Relaxed structures: Al2AsP

In Al2AsP, one Al atom in 18 (site 5 of 6) was replaced by Zn, Cd or In. All runs used one cell of 36 atoms, in which the atoms and the lattice relaxed.

Zn substituting for Al (site 5 of 6) in Al2AsP (P3m1), 1 in 18, relaxed in LDA (VASP):
{"group": "P31m", "cell": {"a": 6.767, "c": 19.267}, "sites": [["Al", "1a", 0, 0, 0.669], ["Al", "2b", "1/3", "2/3", 0.1639], ["Al", "2b", "1/3", "2/3", 0.669], ["Al", "3c", 0, 0.333, 0.8307], ["Al", "3c", 0, 0.3344, 0.3352], ["Al", "3c", 0, 0.6668, 0.5074], ["Al", "3c", 0, 0.6695, 0.9923], ["As", "1a", 0, 0, 0.0383], ["As", "2b", "1/3", "2/3", 0.0373], ["As", "3c", 0, 0.3294, 0.2092], ["As", "3c", 0, 0.6676, 0.3808], ["P", "1a", 0, 0, 0.5466], ["P", "2b", "1/3", "2/3", 0.5465], ["P", "3c", 0, 0.3333, 0.7082], ["P", "3c", 0, 0.6661, 0.8697], ["Zn", "1a", 0, 0, 0.1623]]}

Cd substituting for Al (site 5 of 6) in Al2AsP (P3m1), 1 in 18, relaxed in LDA (VASP):
{"group": "P31m", "cell": {"a": 6.787, "c": 19.368}, "sites": [["Al", "1a", 0, 0, 0.6691], ["Al", "2b", "1/3", "2/3", 0.1627], ["Al", "2b", "1/3", "2/3", 0.6691], ["Al", "3c", 0, 0.3323, 0.8297], ["Al", "3c", 0, 0.3367, 0.3378], ["Al", "3c", 0, 0.666, 0.9901], ["Al", "3c", 0, 0.6674, 0.5086], ["As", "1a", 0, 0, 0.0302], ["As", "2b", "1/3", "2/3", 0.0364], ["As", "3c", 0, 0.3477, 0.2126], ["As", "3c", 0, 0.6693, 0.3825], ["Cd", "1a", 0, 0, 0.1612], ["P", "1a", 0, 0, 0.5475], ["P", "2b", "1/3", "2/3", 0.547], ["P", "3c", 0, 0.333, 0.7077], ["P", "3c", 0, 0.6646, 0.8682]]}

In substituting for Al (site 5 of 6) in Al2AsP (P3m1), 1 in 18, relaxed in LDA (VASP):
{"group": "P31m", "cell": {"a": 6.812, "c": 19.28}, "sites": [["Al", "1a", 0, 0, 0.669], ["Al", "2b", "1/3", "2/3", 0.1641], ["Al", "2b", "1/3", "2/3", 0.669], ["Al", "3c", 0, 0.3328, 0.83], ["Al", "3c", 0, 0.3356, 0.3376], ["Al", "3c", 0, 0.6634, 0.991], ["Al", "3c", 0, 0.6672, 0.5081], ["As", "1a", 0, 0, 0.0299], ["As", "2b", "1/3", "2/3", 0.0371], ["As", "3c", 0, 0.3502, 0.2115], ["As", "3c", 0, 0.6684, 0.3814], ["In", "1a", 0, 0, 0.1636], ["P", "1a", 0, 0, 0.5468], ["P", "2b", "1/3", "2/3", 0.5464], ["P", "3c", 0, 0.3331, 0.7076], ["P", "3c", 0, 0.6653, 0.8686]]}
